Relaxed structures: Li2Ga2S3Te

In Li2Ga2S3Te, every S atom was replaced by O or Se. Each began in the structure of Li2Ga2S3Te, and the atoms and the lattice relaxed within its symmetry.

Li2Ga2S3Te (C2), relaxed in vdW-DF3-opt2 (Quantum ESPRESSO):
{"group": "C2", "cell": {"a": 11.962, "b": 5.658, "c": 5.857, "beta": 117.18}, "sites": [["Ga", "4c", 0.1281, 0.5398, 0.3906], ["Li", "4c", 0.1449, 0.994, 0.8657], ["S", "2b", 0, 0.7685, 0.5], ["S", "4c", 0.2496, 0.2838, 0.7212], ["Te", "2a", 0, 0.271, 0]]}

Li2Ga2S3Te (C2), relaxed in r2SCAN (GPAW):
{"group": "C2", "cell": {"a": 11.955, "b": 5.715, "c": 5.896, "beta": 117.46}, "sites": [["Ga", "4c", 0.1283, 0.5392, 0.3902], ["Li", "4c", 0.1443, 0.9944, 0.8652], ["S", "2b", 0, 0.7623, 0.5], ["S", "4c", 0.2496, 0.2839, 0.7169], ["Te", "2a", 0, 0.2773, 0]]}

Li2Ga2O3Te (C2), relaxed in vdW-DF3-opt2 (Quantum ESPRESSO):
{"group": "C2", "cell": {"a": 8.895, "b": 5.196, "c": 6.689, "beta": 116.81}, "sites": [["Ga", "4c", 0.1338, 0.5408, 0.4059], ["Li", "4c", 0.0697, 0.043, 0.6959], ["O", "2b", 0, 0.7317, 0.5], ["O", "4c", 0.169, 0.2134, 0.5329], ["Te", "2a", 0, 0.3487, 0]]}

Li2Ga2O3Te (C2), relaxed in HSE06 (VASP):
{"group": "C2", "cell": {"a": 8.898, "b": 5.181, "c": 6.643, "beta": 115.62}, "sites": [["Ga", "4c", 0.1354, 0.5393, 0.4075], ["Li", "4c", 0.0654, 0.0439, 0.6912], ["O", "2b", 0, 0.7276, 0.5], ["O", "4c", 0.1698, 0.2118, 0.5306], ["Te", "2a", 0, 0.3569, 0]]}

Li2Ga2Se3Te (C2), relaxed in PBEsol+D3(BJ) (GPAW):
{"group": "C2", "cell": {"a": 12.297, "b": 5.809, "c": 5.971, "beta": 117.55}, "sites": [["Ga", "4c", 0.1256, 0.5329, 0.3822], ["Li", "4c", 0.1395, 0.003, 0.8708], ["Se", "2b", 0, 0.7717, 0.5], ["Se", "4c", 0.2492, 0.2801, 0.7294], ["Te", "2a", 0, 0.271, 0]]}

Li2Ga2Se3Te (C2), relaxed in vdW-DF3-opt2 (Quantum ESPRESSO):
{"group": "C2", "cell": {"a": 12.508, "b": 5.895, "c": 6.027, "beta": 117.44}, "sites": [["Ga", "4c", 0.1267, 0.5332, 0.3846], ["Li", "4c", 0.1376, 0.0037, 0.8691], ["Se", "2b", 0, 0.7665, 0.5], ["Se", "4c", 0.2495, 0.2792, 0.7274], ["Te", "2a", 0, 0.2759, 0]]}

Li2Ga2Se3Te (C2), held on the lattice of Li2Ga2S3Te, relaxed in PBEsol (VASP):
{"group": "C2", "cell": {"a": 11.839, "b": 5.648, "c": 5.862, "beta": 117.33}, "sites": [["Ga", "4c", 0.1243, 0.5346, 0.3806], ["Li", "4c", 0.1427, 0.998, 0.8753], ["Se", "2b", 0, 0.7847, 0.5], ["Se", "4c", 0.2467, 0.2807, 0.7313], ["Te", "2a", 0, 0.2632, 0]]}

Li2Ga2Se3Te (C2), held on the lattice of Li2Ga2S3Te, relaxed in vdW-DF3-opt2 (Quantum ESPRESSO):
{"group": "C2", "cell": {"a": 11.961, "b": 5.659, "c": 5.857, "beta": 117.19}, "sites": [["Ga", "4c", 0.125, 0.5343, 0.3816], ["Li", "4c", 0.1411, 0.9994, 0.8734], ["Se", "2b", 0, 0.783, 0.5], ["Se", "4c", 0.2474, 0.2804, 0.7335], ["Te", "2a", 0, 0.2635, 0]]}

Li2Ga2Se3Te (C2), held on the lattice of Li2Ga2S3Te, relaxed in HSE06 (VASP):
{"group": "C2", "cell": {"a": 11.945, "b": 5.687, "c": 5.872, "beta": 117.23}, "sites": [["Ga", "4c", 0.1255, 0.5338, 0.3824], ["Li", "4c", 0.1404, 0.9999, 0.8733], ["Se", "2b", 0, 0.7792, 0.5], ["Se", "4c", 0.2475, 0.2802, 0.7316], ["Te", "2a", 0, 0.2675, 0]]}
